Relaxed structures: Y2ScInN4

One point defect at a time was put into Y2ScInN4: Y vacancy (site 1 of 2); Y-on-In antisite. The perfect cell has 32 atoms. Its lattice was held, and the atoms relaxed.

Y2ScInN4 (R3m), relaxed in PBE (VASP):
{"group": "R3m", "cell": {"a": 3.387, "c": 32.605}, "sites": [["In", "3a", 0, 0, 0.7481], ["N", "3a", 0, 0, 0.1223], ["N", "3a", 0, 0, 0.3723], ["N", "3a", 0, 0, 0.629], ["N", "3a", 0, 0, 0.8748], ["Sc", "3a", 0, 0, 0.0025], ["Y", "3a", 0, 0, 0.2528], ["Y", "3a", 0, 0, 0.4981]]}

A neutral Y vacancy (site 1 of 2) in Y2ScInN4 (R3m), 32-atom cell, spin-polarized, relaxed in PBE (VASP):
{"group": "R3m", "cell": {"a": 6.774, "c": 32.605}, "sites": [["In", "3a", 0, 0, 0.7537], ["In", "9b", 0.0089, 0.5044, 0.7496], ["N", "3a", 0, 0, 0.1281], ["N", "3a", 0, 0, 0.3771], ["N", "3a", 0, 0, 0.6256], ["N", "3a", 0, 0, 0.8715], ["N", "9b", 0.0006, 0.5003, 0.1286], ["N", "9b", 0.0152, 0.5076, 0.3806], ["N", "9b", 0.1687, 0.3374, 0.2032], ["N", "9b", 0.1772, 0.3544, 0.9548], ["Sc", "3a", 0, 0, 0.498], ["Sc", "9b", 0.0013, 0.5007, 0.4976], ["Y", "3a", 0, 0, 0.246], ["Y", "9b", 0.0015, 0.5007, 0.002], ["Y", "9b", 0.1691, 0.3382, 0.583]]}

A neutral Y-on-In antisite in Y2ScInN4 (R3m), 32-atom cell, relaxed in PBE (VASP):
{"group": "R3m", "cell": {"a": 6.774, "c": 32.605}, "sites": [["In", "9b", 0.0002, 0.5001, 0.2517], ["N", "3a", 0, 0, 0.1246], ["N", "3a", 0, 0, 0.3716], ["N", "3a", 0, 0, 0.627], ["N", "3a", 0, 0, 0.8781], ["N", "9b", 0.0025, 0.5013, 0.3712], ["N", "9b", 0.0027, 0.5014, 0.8764], ["N", "9b", 0.1667, 0.3335, 0.9622], ["N", "9b", 0.1668, 0.3337, 0.4581], ["Sc", "3a", 0, 0, 0.9971], ["Sc", "9b", 0.1683, 0.3366, 0.3321], ["Y", "3a", 0, 0, 0.2527], ["Y", "3a", 0, 0, 0.5016], ["Y", "3a", 0, 0, 0.7475], ["Y", "9b", 0, 0.5, 0.7472], ["Y", "9b", 0.0007, 0.5004, 0.501]]}
